Relaxed structures: CaPt2

One point defect at a time was put into CaPt2: Pt vacancy (site 1 of 2); Ca-on-Pt antisite (site 1 of 2); B interstitial. The perfect cell has 36 atoms. Its lattice was held, and the atoms relaxed.

A neutral Pt vacancy (site 1 of 2) in CaPt2 (P63/mmc), 36-atom cell, relaxed in r2SCAN:
{"group": "P-31m", "cell": {"a": 9.35, "c": 8.909}, "sites": [["Ca", "6k", 0, 0.3325, 0.0667], ["Ca", "6k", 0, 0.334, 0.4366], ["Pt", "1b", 0, 0, 0.5], ["Pt", "2c", "1/3", "2/3", 0], ["Pt", "2d", "1/3", "2/3", 0.5], ["Pt", "6k", 0, 0.1674, 0.7484], ["Pt", "12l", 0.1644, 0.4971, 0.7514]]}

A neutral Pt vacancy (site 1 of 2) in CaPt2 (P63/mmc), 36-atom cell, relaxed in PBEsol:
{"group": "P-31m", "cell": {"a": 9.296, "c": 8.842}, "sites": [["Ca", "6k", 0, 0.3324, 0.0669], ["Ca", "6k", 0, 0.334, 0.4366], ["Pt", "1b", 0, 0, 0.5], ["Pt", "2c", "1/3", "2/3", 0], ["Pt", "2d", "1/3", "2/3", 0.5], ["Pt", "6k", 0, 0.1674, 0.7478], ["Pt", "12l", 0.1646, 0.4972, 0.7514]]}

A neutral Ca-on-Pt antisite (site 1 of 2) in CaPt2 (P63/mmc), 36-atom cell, relaxed in r2SCAN:
{"group": "P-31m", "cell": {"a": 9.35, "c": 8.909}, "sites": [["Ca", "1a", 0, 0, 0], ["Ca", "6k", 0, 0.3361, 0.4366], ["Ca", "6k", 0, 0.346, 0.0715], ["Pt", "1b", 0, 0, 0.5], ["Pt", "2c", "1/3", "2/3", 0], ["Pt", "2d", "1/3", "2/3", 0.5], ["Pt", "6k", 0, 0.1711, 0.7449], ["Pt", "12l", 0.1655, 0.497, 0.7506]]}

A neutral Ca-on-Pt antisite (site 1 of 2) in CaPt2 (P63/mmc), 36-atom cell, relaxed in PBEsol:
{"group": "P-31m", "cell": {"a": 9.296, "c": 8.842}, "sites": [["Ca", "1a", 0, 0, 0], ["Ca", "6k", 0, 0.3361, 0.4366], ["Ca", "6k", 0, 0.3454, 0.0713], ["Pt", "1b", 0, 0, 0.5], ["Pt", "2c", "1/3", "2/3", 0], ["Pt", "2d", "1/3", "2/3", 0.5], ["Pt", "6k", 0, 0.1711, 0.7439], ["Pt", "12l", 0.1655, 0.4972, 0.7508]]}

A neutral B interstitial in CaPt2 (P63/mmc), 36-atom cell, relaxed in r2SCAN:
37
Lattice="0 0 8.9092 0 9.3502 0 -8.0975 -4.6751 0" pbc="T T T"
Pt -5.42 -0.046 0.027
Pt -2.72 4.629 0.029
Pt -0.021 9.304 0.029
Ca -5.42 3.106 0.592
Ca -0.052 3.053 0.592
Ca -2.69 7.728 0.592
Pt -5.42 -1.812 2.008
Pt -6.949 0.836 2.008
Pt -3.888 0.838 2.004
Pt -1.317 0.795 2.289
Pt -2.64 3.087 2.289
Pt -6.743 5.331 2.289
Pt -4.096 5.332 2.289
Pt -1.424 5.47 2.289
Pt -0.101 7.761 2.289
B -5.417 -0.044 2.942
Ca -8.054 -1.567 3.892
Ca -2.785 -1.567 3.892
Ca -5.419 2.996 3.892
Pt -2.721 4.629 4.495
Pt -0.021 9.304 4.495
Pt -5.42 -0.046 4.837
Ca -2.679 1.536 5.058
Ca -5.419 6.14 5.059
Ca -0.062 6.211 5.059
Pt -0.033 1.525 6.694
Pt -1.366 3.834 6.694
Pt -6.753 3.854 6.694
Pt -4.086 3.854 6.694
Pt -2.709 6.2 6.694
Pt -1.376 8.509 6.694
Pt -6.835 -0.863 6.882
Pt -4.004 -0.863 6.882
Pt -5.42 1.588 6.882
Ca -2.679 1.536 8.313
Ca -5.42 6.14 8.314
Ca -0.062 6.211 8.314

A neutral B interstitial in CaPt2 (P63/mmc), 36-atom cell, relaxed in PBEsol:
37
Lattice="0 0 8.8417 0 9.296 0 -8.0506 -4.648 0" pbc="T T T"
Pt -5.388 -0.046 0.032
Pt -2.705 4.602 0.029
Pt -0.021 9.25 0.029
Ca -0.051 3.036 0.59
Ca -5.388 3.087 0.59
Ca -2.675 7.684 0.59
Pt -5.388 -1.81 1.988
Pt -6.916 0.837 1.988
Pt -3.861 0.836 1.989
Pt -1.305 0.794 2.272
Pt -2.619 3.071 2.272
Pt -6.702 5.294 2.272
Pt -4.074 5.294 2.272
Pt -1.421 5.442 2.272
Pt -0.107 7.719 2.272
B -5.389 -0.046 2.906
Ca -8.004 -1.556 3.863
Ca -2.771 -1.556 3.863
Ca -5.388 2.976 3.863
Pt -2.704 4.602 4.463
Pt -0.021 9.25 4.463
Pt -5.388 -0.046 4.799
Ca -2.668 1.525 5.021
Ca -5.388 6.11 5.021
Ca -0.057 6.173 5.021
Pt -0.032 1.516 6.645
Pt -6.714 3.831 6.645
Pt -4.062 3.831 6.645
Pt -1.358 3.813 6.645
Pt -2.694 6.164 6.645
Pt -1.368 8.461 6.645
Pt -6.795 -0.858 6.831
Pt -3.981 -0.858 6.832
Pt -5.388 1.579 6.832
Ca -2.661 1.529 8.249
Ca -5.388 6.102 8.249
Ca -0.064 6.177 8.249
